Monoclinic Sc5Ir from first principles

Sc5Ir was derived from Sc5Rh (C2/m) by replacing Rh by Ir.

How was it computed?
The DFT code relaxed the cell in r2SCAN, with the DFT code's soft PAW datasets, plane waves to 500 eV, Gaussian smearing of 0.1 eV. A copy was also relaxed with the hybrid HSE06, PBEsol and the machine-learned potential PET-MAD-S 1.6.

Computing times, on virtual CPUs of a shared Intel Xeon server
Method | k-points | One run
r2SCAN | 13×13×6 | 2.9 min on 2 CPUs
PBEsol | 13×13×6 | 3.2 min on 1 CPU
HSE06 | 11×11×5 | 2 min on 8 CPUs
PET-MAD-S 1.6 | n/a | under 1 s on 1 CPU
One run is the wall time to compute the 6-atom cell from scratch, at fixed geometry with those k-points, plus any analysis of its bands, orbitals and charges, which differs between methods.

HSE06 tends to make a metal's bands too wide and its moments too large, so a GGA is often nearer to measurement. The density of states is a broadened average over interpolated bands, and can be 20% or more from the value at the Fermi level itself.

Where are the atoms?
The crystal is monoclinic (C2/m). Its primitive cell in extended XYZ format, in Å:
6
Lattice="5.5833 -1.6793 -0.0309 5.5833 1.6793 -0.0309 -2.8098 0 7.1105" pbc="T T T"
Sc 0 0 0
Sc 3.162 0 1.484
Sc 5.194 0 5.564
Sc 2.27 0 4.476
Sc 6.086 0 2.573
Ir -1.405 0 3.555

What does the calculation predict?
Property | Method and value
Formation energy (eV/atom) | r2SCAN gives −0.402, HSE06 gives −0.431, PBEsol gives −0.348, PET-MAD-S 1.6 gives −0.387
Volume per atom (Å³) | r2SCAN gives 22.17, HSE06 gives 22.31, PBEsol gives 21.27, PET-MAD-S 1.6 gives 22.05
Bulk modulus (GPa) | PBEsol gives 69, PET-MAD-S 1.6 gives 63
Density of states at E_F (states/eV per atom) | r2SCAN gives 1.15, HSE06 gives 0.82, PBEsol gives 1.27
Shear modulus (GPa) | PBEsol gives 38, PET-MAD-S 1.6 gives 35
Debye temperature from elasticity (K) | PBEsol gives 316, PET-MAD-S 1.6 gives 304
Highest phonon at Γ (cm⁻¹) | r2SCAN gives 263, PBEsol gives 264, PET-MAD-S 1.6 gives 247

It has no band gap in r2SCAN, and the states at the Fermi level are mainly Sc d. It has none in HSE06 either.

What is known of its stability?
At 0 K, r2SCAN finds no imaginary vibration at the zone centre.